Computed properties of Pt4Zn3Ga (I4/mmm)

The starting structure is a calculated one from the Alexandria database (agm006057907).

Method
Structure relaxed by r2SCAN in our DFT code. Relaxed separately: PBEsol (our DFT code) and the machine-learned potential PET-OMat-S.

Computing times, on virtual CPUs of a shared Intel Xeon server
Method | k-points | One run
r2SCAN (our DFT code) | 10×10×10 | 1.9 min on 2 CPUs
r2SCAN (VASP) | 10×10×10 | not given
PBEsol (our DFT code) | 10×10×10 | 2.1 min on 1 CPU
HSE06 (our DFT code) | 10×10×10 | 3.6 min on 16 CPUs
HISS (our DFT code) | 10×10×10 | 3.2 min on 16 CPUs
PET-OMat-S | n/a | under 1 s on 1 CPU
One run is the wall time to compute the 8-atom cell from scratch, at fixed geometry with those k-points, plus any analysis of its bands, orbitals and charges, which differs between methods.

The density of states is a broadened average over interpolated bands, and can be 20% or more from the value at the Fermi level itself.

Structure
The crystal is tetragonal, I4/mmm (No. 139), with a = 4.021 Å, c = 14.122 Å. Its sites are Zn 2a (0, 0, 0), 4e (0, 0, 0.2490); Ga 2b (0, 0, 1/2); Pt 8g (0, 1/2, 0.1235).

Stability
At 0 K, PBEsol finds no imaginary vibration at the zone centre.

Properties
Property | r2SCAN | PBEsol | PET-OMat-S
Formation energy (eV/atom) | −0.636 | −0.589 | −0.577
Volume per atom (Å³) | 14.27 | 14.09 | 14.73
Bulk modulus (GPa) | n/a | 204 | 174
Density of states at E_F (states/eV per atom) | 0.19 | 0.21 | n/a
Shear modulus (GPa) | n/a | 75 | 63
Debye temperature from elasticity (K) | n/a | 306 | 281
Highest phonon at Γ (cm⁻¹) | n/a | 222 | 213

It has no band gap in r2SCAN. It has none in HSE06 or HISS either.